Crystal record: AuYSe2 (P3m1)

This crystal was built from AuBiTe2 (P3m1; itself made from MgTe by substitution) by replacing Te by Se, then replacing Bi by Y.

Method
PBEsol: plane-wave DFT (GPAW), gave the structure
SevenNet-0: machine-learned potential, relaxed for itself

Computing times, on virtual CPUs of a shared server
Method | k-points | One run
PBEsol (GPAW) | 9×9×5 | 60 s on 2 CPUs
SCAN (VASP) | 9×9×5 | not given
SevenNet-0 | n/a | under 1 s on 1 CPU
One run is the wall time to compute the 4-atom cell from scratch, at fixed geometry with those k-points, plus any analysis of its bands, orbitals and charges, which differs between methods.

The cell's proportions changed by 24% as it relaxed. A review of the runs doubts the volume per atom, formation energy and bulk modulus from SevenNet-0, as this method may have relaxed the cell to another structure than the given one.

Properties
Property | Method and value
Formation energy (eV/atom) | PBEsol gives −0.999, SevenNet-0 gives −1.089
Volume per atom (Å³) | PBEsol gives 26.02, SevenNet-0 gives 30.48
Bulk modulus (GPa) | SevenNet-0 gives 23

It has no band gap in PBEsol.

Stability
At 0 K, SevenNet-0 finds no imaginary vibration in a supercell of 16 atoms.

Structure
The crystal is trigonal (P3m1). Its primitive cell in extended XYZ format, in Å:
4
Lattice="4.497 0 0 -2.2485 3.8945 0 0 0 5.9426" pbc="T T T"
Se 0 2.596 2.88
Se 2.249 1.298 5.279
Au 2.249 1.298 1.992
Y 0 2.596 0.189